Relaxed structures: Ti5Nb2N7

One point defect at a time was put into Ti5Nb2N7: N vacancy (site 1 of 4); N vacancy (site 4 of 4); Ti vacancy (site 1 of 3). The perfect cell has 42 atoms. Its lattice was held, and the atoms relaxed.

A neutral N vacancy (site 1 of 4) in Ti5Nb2N7 (C2/m), 42-atom cell, relaxed in PBE:
41
Lattice="5.0504 -4.5538 0.0035 -5.0504 -4.5538 -0.0035 0.912 0 -9.0782" pbc="T T T"
Ti 0.873 -4.554 -9.012
N 2.285 -6.067 -8.483
N -2.76 -4.554 -8.472
N 2.285 -3.04 -8.483
Ti -1.411 -6.086 -7.804
Ti 3.662 -4.554 -7.824
Ti -1.411 -3.022 -7.804
N -0.06 -7.591 -7.156
N -0.09 -4.554 -7.162
N -0.06 -1.517 -7.156
Nb 1.377 -6.065 -6.5
Nb -3.666 -4.554 -6.466
Nb 1.377 -3.042 -6.5
N -2.236 -6.074 -5.812
N 2.826 -4.554 -5.82
N -2.236 -3.033 -5.812
Ti -0.922 -7.572 -5.178
Ti -0.896 -4.554 -5.154
Ti -0.922 -1.535 -5.178
N 0.474 -6.077 -4.536
N 5.493 -4.554 -4.524
N 0.474 -3.03 -4.536
Ti 1.859 -4.554 -3.97
Ti 1.825 -7.594 -3.883
Ti 1.825 -1.513 -3.883
N -1.904 -4.554 -3.281
N 3.141 -6.058 -3.248
N 3.141 -3.05 -3.248
Nb -0.487 -6.085 -2.608
Nb 4.601 -4.554 -2.566
Nb -0.487 -3.022 -2.608
N 0.987 -7.578 -1.914
N 0.987 -1.53 -1.914
Ti -2.726 -4.554 -1.303
Ti 2.354 -6.13 -1.246
Ti 2.354 -2.978 -1.246
N -1.382 -6.063 -0.612
N 3.641 -4.554 -0.617
N -1.382 -3.044 -0.612
Ti -0.018 -7.597 -0.025
Ti -0.018 -1.511 -0.025

A neutral N vacancy (site 4 of 4) in Ti5Nb2N7 (C2/m), 42-atom cell, relaxed in PBE:
{"group": "C2/m", "cell": {"a": 10.101, "b": 9.108, "c": 9.124, "beta": 95.7}, "sites": [["N", "4h", 0, 0.3333, 0.5], ["N", "4i", 0.0781, 0.5, 0.7865], ["N", "4i", 0.1446, 0, 0.0666], ["N", "4i", 0.2239, 0.5, 0.3603], ["N", "8j", 0.0761, 0.1677, 0.7881], ["N", "8j", 0.1426, 0.3338, 0.0667], ["N", "8j", 0.2184, 0.1646, 0.3608], ["Nb", "4i", 0.0723, 0, 0.282], ["Nb", "8j", 0.0732, 0.3354, 0.2859], ["Ti", "2b", 0, 0.5, 0], ["Ti", "4g", 0, 0.164, 0], ["Ti", "4i", 0.1445, 0.5, 0.5647], ["Ti", "4i", 0.217, 0, 0.8538], ["Ti", "8j", 0.1476, 0.1735, 0.5759], ["Ti", "8j", 0.2165, 0.3319, 0.8592]]}

A neutral Ti vacancy (site 1 of 3) in Ti5Nb2N7 (C2/m), 42-atom cell, relaxed in PBE:
41
Lattice="5.0504 -4.5538 0.0035 -5.0504 -4.5538 -0.0035 0.912 0 -9.0782" pbc="T T T"
Ti 0.936 -7.596 -9.057
Ti 0.936 -1.512 -9.057
Ti 0.91 -4.554 -9.03
N 2.297 -6.066 -8.453
N -2.749 -4.554 -8.482
N 2.297 -3.042 -8.453
Ti -1.429 -6.069 -7.816
Ti 3.693 -4.554 -7.844
Ti -1.429 -3.039 -7.816
N -0.069 -7.578 -7.148
N -0.082 -4.554 -7.138
N -0.069 -1.53 -7.148
Nb -3.673 -4.554 -6.505
Nb 1.362 -6.056 -6.427
Nb 1.362 -3.051 -6.427
N 2.777 -4.554 -5.876
N -2.241 -6.06 -5.806
N -2.241 -3.047 -5.806
Ti -1.02 -7.644 -5.183
Ti -1.02 -1.464 -5.183
Ti -0.837 -4.554 -5.144
N 0.428 -6.121 -4.543
N 5.501 -4.554 -4.54
N 0.428 -2.987 -4.543
Ti 1.861 -7.501 -3.885
Ti 1.861 -1.606 -3.885
N -1.906 -4.554 -3.274
N 3.206 -6.104 -3.246
N 3.206 -3.003 -3.246
Nb -0.39 -5.999 -2.611
Nb 4.513 -4.554 -2.624
Nb -0.39 -3.109 -2.611
N 0.96 -7.59 -1.928
N 0.994 -4.554 -1.856
N 0.96 -1.517 -1.928
Ti 2.3 -6.046 -1.339
Ti -2.741 -4.554 -1.272
Ti 2.3 -3.062 -1.339
N -1.37 -6.077 -0.63
N 3.681 -4.554 -0.634
N -1.37 -3.031 -0.63
